Relaxed structures: WTi3O8

Films of WTi3O8 were cut with (001) or (010) faces. Each has the bulk's composition, and bare surfaces. Indices refer to the conventional cell of the ordered crystal (Immm). On the tetragonal axes of the simpler crystal in which Ti and W aren't told apart, (001) is of the type {110} and (010) is of the type {110}. The in-plane lattice was held at the bulk's, and all atoms relaxed.

The (001) surface of WTi3O8 (Immm), 10.0 Å film, spin-polarized, relaxed in r2SCAN:
36
Lattice="5.9276 0 0 0 6.5276 0 0 0 22.2986" pbc="T T F"
O 1.489 3.264 6.586
O 4.438 3.264 6.586
W 2.964 3.264 7.646
O 0 1.25 7.669
O 2.964 1.262 7.655
O 0 5.277 7.669
O 2.964 5.266 7.655
Ti 0 3.264 7.814
Ti 1.454 0 7.954
Ti 4.474 0 7.954
O 1.525 3.264 9.111
O 4.403 3.264 9.111
O 1.456 0 9.76
O 4.472 0 9.76
W 0 0 11.149
Ti 2.964 0 11.149
O 0 1.98 11.149
O 2.964 1.967 11.149
Ti 1.505 3.264 11.149
Ti 4.423 3.264 11.149
O 0 4.548 11.149
O 2.964 4.56 11.149
O 1.456 0 12.539
O 4.472 0 12.539
O 1.525 3.264 13.187
O 4.403 3.264 13.187
Ti 1.454 0 14.344
Ti 4.474 0 14.344
Ti 0 3.264 14.485
O 0 1.25 14.63
O 2.964 1.262 14.643
O 0 5.277 14.63
O 2.964 5.266 14.643
W 2.964 3.264 14.653
O 1.489 3.264 15.713
O 4.438 3.264 15.713

The (001) surface of WTi3O8 (Immm), 10.0 Å film, spin-polarized, relaxed in PBEsol (doubtful):
36
Lattice="5.8531 0 0 0 6.5316 0 0 0 22.2986" pbc="T T F"
O 1.459 3.266 6.572
O 4.394 3.266 6.572
W 2.927 3.266 7.649
O 0 1.259 7.681
O 2.927 1.274 7.665
O 0 5.272 7.681
O 2.927 5.258 7.665
Ti 0 3.266 7.809
Ti 1.437 0 7.946
Ti 4.417 0 7.946
O 1.512 3.266 9.114
O 4.341 3.266 9.114
O 1.447 0 9.77
O 4.406 0 9.77
W 0 0 11.149
Ti 2.927 0 11.149
O 0 1.959 11.149
O 2.927 1.955 11.149
Ti 1.492 3.266 11.149
Ti 4.361 3.266 11.149
O 0 4.572 11.149
O 2.927 4.577 11.149
O 1.447 0 12.529
O 4.406 0 12.529
O 1.512 3.266 13.185
O 4.341 3.266 13.185
Ti 1.437 0 14.352
Ti 4.417 0 14.352
Ti 0 3.266 14.49
O 0 1.259 14.618
O 2.927 1.274 14.634
W 2.927 3.266 14.649
O 0 5.272 14.618
O 2.927 5.258 14.634
O 1.459 3.266 15.727
O 4.394 3.266 15.727

The (010) surface of WTi3O8 (Immm), 9.8 Å film, spin-polarized, relaxed in r2SCAN:
36
Lattice="6.6254 0 0 0 5.9276 0 0 0 22.1477" pbc="T T F"
O 0 2.964 6.529
O 0 0 6.608
O 2.066 1.527 7.531
O 4.559 1.527 7.531
O 2.066 4.4 7.531
O 4.559 4.4 7.531
Ti 0 1.517 7.62
Ti 0 4.411 7.62
Ti 3.313 0 7.854
W 3.313 2.964 7.965
O 0 2.964 9.085
O 0 0 9.16
O 3.313 0 9.676
O 3.313 2.964 9.762
W 0 0 11.074
Ti 3.313 1.368 11.074
O 1.344 1.471 11.074
O 5.281 1.471 11.074
Ti 0 2.964 11.074
O 1.344 4.456 11.074
O 5.281 4.456 11.074
Ti 3.313 4.56 11.074
O 3.313 2.964 12.386
O 3.313 0 12.472
O 0 0 12.987
O 0 2.964 13.062
W 3.313 2.964 14.183
Ti 3.313 0 14.293
Ti 0 1.517 14.528
Ti 0 4.411 14.528
O 2.066 1.527 14.617
O 4.559 1.527 14.617
O 2.066 4.4 14.617
O 4.559 4.4 14.617
O 0 0 15.54
O 0 2.964 15.619

The (010) surface of WTi3O8 (Immm), 9.8 Å film, spin-polarized, relaxed in PBEsol (doubtful):
36
Lattice="6.6477 0 0 0 5.8531 0 0 0 22.1477" pbc="T T F"
O 0 2.927 6.528
O 0 0 6.594
O 2.065 1.511 7.524
O 4.582 1.511 7.524
O 2.065 4.342 7.524
O 4.582 4.342 7.524
Ti 0 1.494 7.628
Ti 0 4.36 7.628
Ti 3.324 0 7.857
W 3.324 2.927 7.959
O 0 2.927 9.092
O 0 0 9.155
O 3.324 0 9.675
O 3.324 2.927 9.758
W 0 0 11.074
O 1.362 1.441 11.074
Ti 3.324 1.353 11.074
O 5.286 1.441 11.074
Ti 0 2.927 11.074
O 1.362 4.412 11.074
O 5.286 4.412 11.074
Ti 3.324 4.5 11.074
O 3.324 2.927 12.39
O 3.324 0 12.473
O 0 0 12.993
O 0 2.927 13.056
W 3.324 2.927 14.189
Ti 3.324 0 14.291
Ti 0 1.494 14.519
Ti 0 4.36 14.519
O 2.065 1.511 14.623
O 4.582 1.511 14.623
O 2.065 4.342 14.623
O 4.582 4.342 14.623
O 0 0 15.553
O 0 2.927 15.62
